Relaxed structures: Pb3HgS2Te2

In Pb3HgS2Te2, every Hg atom was replaced by Zn, Ge or Cd. Each began in the structure of Pb3HgS2Te2, and the atoms and the lattice relaxed within its symmetry.

Pb3HgS2Te2 (P4/mmm), unstable to distortion according to a learned potential, relaxed in PBE (VASP):
{"group": "P4/mmm", "cell": {"a": 4.313, "c": 13.143}, "sites": [["Hg", "1a", 0, 0, 0], ["Pb", "1b", 0, 0, 0.5], ["Pb", "2h", 0.5, 0.5, 0.2536], ["S", "2g", 0, 0, 0.2721], ["Te", "1c", 0.5, 0.5, 0], ["Te", "1d", 0.5, 0.5, 0.5]]}

Pb3GeS2Te2 (P4/mmm), unstable to distortion according to a learned potential, relaxed in PBE (VASP):
{"group": "P4/mmm", "cell": {"a": 4.361, "c": 12.539}, "sites": [["Ge", "1a", 0, 0, 0], ["Pb", "1b", 0, 0, 0.5], ["Pb", "2h", 0.5, 0.5, 0.2447], ["S", "2g", 0, 0, 0.2342], ["Te", "1c", 0.5, 0.5, 0], ["Te", "1d", 0.5, 0.5, 0.5]]}
